Relaxed structures: CsRbH2

In CsRbH2, every Rb atom was replaced by Na, K, Ag or Tl. Each began in the structure of CsRbH2, and the atoms and the lattice relaxed within its symmetry.

CsKH2 (R-3m), relaxed in PBEsol (GPAW):
{"group": "R-3m", "cell": {"a": 4.163, "c": 20.798}, "sites": [["Cs", "3b", 0, 0, 0.5], ["H", "6c", 0, 0, 0.2587], ["K", "3a", 0, 0, 0]]}

CsAgH2 (R-3m), unstable to distortion according to a learned potential, relaxed in PBEsol (GPAW):
{"group": "R-3m", "cell": {"a": 3.469, "c": 18.907}, "sites": [["Ag", "3a", 0, 0, 0], ["Cs", "3b", 0, 0, 0.5], ["H", "6c", 0, 0, 0.2834]]}

CsTlH2 (R-3m), unstable to distortion according to a learned potential, relaxed in PBEsol (GPAW):
{"group": "R-3m", "cell": {"a": 4.117, "c": 17.439}, "sites": [["Cs", "3b", 0, 0, 0.5], ["H", "6c", 0, 0, 0.2762], ["Tl", "3a", 0, 0, 0]]}

CsKH2 (R-3m), held on the lattice of CsRbH2, relaxed in PBEsol (GPAW):
{"group": "R-3m", "cell": {"a": 4.296, "c": 21.212}, "sites": [["Cs", "3b", 0, 0, 0.5], ["H", "6c", 0, 0, 0.258], ["K", "3a", 0, 0, 0]]}
